Relaxed structures: TaWC2

In TaWC2, every Ta atom was replaced by Ti, V or Nb. Each began in the structure of TaWC2, and the atoms and the lattice relaxed within its symmetry.

TaWC2 (Pmm2), relaxed in LAK (VASP):
{"group": "Pmm2", "cell": {"a": 2.874, "b": 2.999, "c": 5.192}, "sites": [["C", "1c", 0.5, 0, 0.3251], ["C", "1d", 0.5, 0.5, 0.8409], ["Ta", "1b", 0, 0.5, 0.4986], ["W", "1a", 0, 0, 0.0021]]}

TiWC2 (Pmm2), relaxed in LAK (VASP):
{"group": "Pmm2", "cell": {"a": 2.804, "b": 2.973, "c": 5.213}, "sites": [["C", "1c", 0.5, 0, 0.3248], ["C", "1d", 0.5, 0.5, 0.8435], ["Ti", "1b", 0, 0.5, 0.4892], ["W", "1a", 0, 0, 0.0092]]}

VWC2 (Pmm2), relaxed in r2SCAN (VASP):
{"group": "Pmm2", "cell": {"a": 2.765, "b": 2.874, "c": 4.975}, "sites": [["C", "1c", 0.5, 0, 0.3386], ["C", "1d", 0.5, 0.5, 0.8274], ["V", "1b", 0, 0.5, 0.4973], ["W", "1a", 0, 0, 0.0033]]}

VWC2 (Pmm2), relaxed in LAK (VASP):
{"group": "Pmm2", "cell": {"a": 2.784, "b": 2.889, "c": 5.015}, "sites": [["C", "1c", 0.5, 0, 0.3375], ["C", "1d", 0.5, 0.5, 0.8276], ["V", "1b", 0, 0.5, 0.4977], ["W", "1a", 0, 0, 0.0038]]}

NbWC2 (Pmm2), relaxed in r2SCAN (VASP):
{"group": "Pmm2", "cell": {"a": 2.854, "b": 2.979, "c": 5.173}, "sites": [["C", "1c", 0.5, 0, 0.3228], ["C", "1d", 0.5, 0.5, 0.8431], ["Nb", "1b", 0, 0.5, 0.498], ["W", "1a", 0, 0, 0.0028]]}

NbWC2 (Pmm2), relaxed in LAK (VASP):
{"group": "Pmm2", "cell": {"a": 2.872, "b": 2.999, "c": 5.213}, "sites": [["C", "1c", 0.5, 0, 0.3224], ["C", "1d", 0.5, 0.5, 0.8436], ["Nb", "1b", 0, 0.5, 0.4976], ["W", "1a", 0, 0, 0.0031]]}

VWC2 (Pmm2), held on the lattice of TaWC2, relaxed in r2SCAN (VASP):
{"group": "Pmm2", "cell": {"a": 2.857, "b": 2.979, "c": 5.16}, "sites": [["C", "1c", 0.5, 0, 0.333], ["C", "1d", 0.5, 0.5, 0.8338], ["V", "1b", 0, 0.5, 0.4953], ["W", "1a", 0, 0, 0.0046]]}

VWC2 (Pmm2), held on the lattice of TaWC2, relaxed in PBEsol (VASP):
{"group": "Pmm2", "cell": {"a": 2.848, "b": 2.959, "c": 5.127}, "sites": [["C", "1c", 0.5, 0, 0.3338], ["C", "1d", 0.5, 0.5, 0.8326], ["V", "1b", 0, 0.5, 0.4967], ["W", "1a", 0, 0, 0.0037]]}

VWC2 (Pmm2), held on the lattice of TaWC2, relaxed in LAK (VASP):
{"group": "Pmm2", "cell": {"a": 2.874, "b": 2.999, "c": 5.192}, "sites": [["C", "1c", 0.5, 0, 0.333], ["C", "1d", 0.5, 0.5, 0.8353], ["V", "1b", 0, 0.5, 0.4927], ["W", "1a", 0, 0, 0.0057]]}
